Crystal record: YScGeO5 (C2/c)

YScGeO5 was modelled from LaScGeO5 (C2/c) by replacing La by Y.

Our DFT code relaxed the cell in r2SCAN, with our DFT code's soft PAW datasets, plane waves to 500 eV, Gaussian smearing of 0.02 eV. That geometry also served for the hybrid HSE06 (our DFT code). A copy was also relaxed with PBEsol (our DFT code).

Computing times, on virtual CPUs of a shared AMD EPYC server
Method | k-points | One run
r2SCAN (our DFT code) | 5×5×4 | 82 s on 1 CPU
PBEsol (our DFT code) | 5×5×4 | 36 s on 1 CPU
r2SCAN+D3(BJ)-ATM (our DFT code) | 5×5×4 | 34 s on 1 CPU
B3PW91 (VASP) | 3×3×2 | not given
HSE06 (our DFT code) | 3×3×2 | 53 s on 1 CPU
HSE06+BSE (VASP) | 4×4×3 | not given
One run is the wall time to compute the 16-atom cell from scratch, at fixed geometry with those k-points, plus any analysis of its bands, orbitals and charges, which differs between methods. The time of a method with +BSE in its name includes its semilocal bands and screening, but not the run whose gap it borrows.

A machine-learned potential finds that this structure, once disturbed, distorts and gains at least 25 meV per atom.

data_YScGeO5
_symmetry_space_group_name_H-M 'C2/c'
_symmetry_Int_Tables_number 15
_cell_length_a 6.73
_cell_length_b 9.06
_cell_length_c 7.178
_cell_angle_alpha 90
_cell_angle_beta 112.46
_cell_angle_gamma 90
loop_
_atom_site_label
_atom_site_fract_x
_atom_site_fract_y
_atom_site_fract_z
O1 0 0.0949 0.75
O2 0.1214 0.2156 0.1226
O3 0.3295 0.0507 0.5712
Sc1 0 0 0
Ge1 0 0.3266 0.25
Y1 0 0.6724 0.25

Y has 7 O at 2.11 to 2.68 Å; Sc has 6 O at 1.99 to 2.17 Å; Ge has 4 O at 1.75 to 1.76 Å.

Property | Method and value
Band gap (eV) | r2SCAN gives 4.31, HSE06 gives 5.35, PBEsol gives 3.54
Formation energy (eV/atom) | r2SCAN gives −3.108, PBEsol gives −2.916
Volume per atom (Å³) | r2SCAN gives 12.64, PBEsol gives 12.51
Harmonic-mean electron mass (m_e) | r2SCAN gives 0.473, PBEsol gives 0.445
Harmonic-mean hole mass (m_e) | r2SCAN gives 1.14, PBEsol gives 1.04
Mean electronic permittivity | r2SCAN gives 3.79, PBEsol gives 4.16

In r2SCAN the gap is direct; the valence edge is mainly O p. Excitons were added by the Bethe-Salpeter equation (HSE06+BSE, in VASP), on PBEsol bands moved rigidly to the gap of HSE06. The equation's k-mesh and limited bands can put its refractive index 5% off, or 10% near the absorption edge. HSE06's gap is often 1 to 3 eV too narrow in a wide-gap crystal, and about 1 eV in a thin film, which puts the excitons too low by as much, and an index up to 15% too high. In HSE06+BSE, the mean refractive index at 589 nm is 2.05.

At 0 K, r2SCAN finds it unstable, with imaginary vibration at the zone centre (down to 62i cm⁻¹).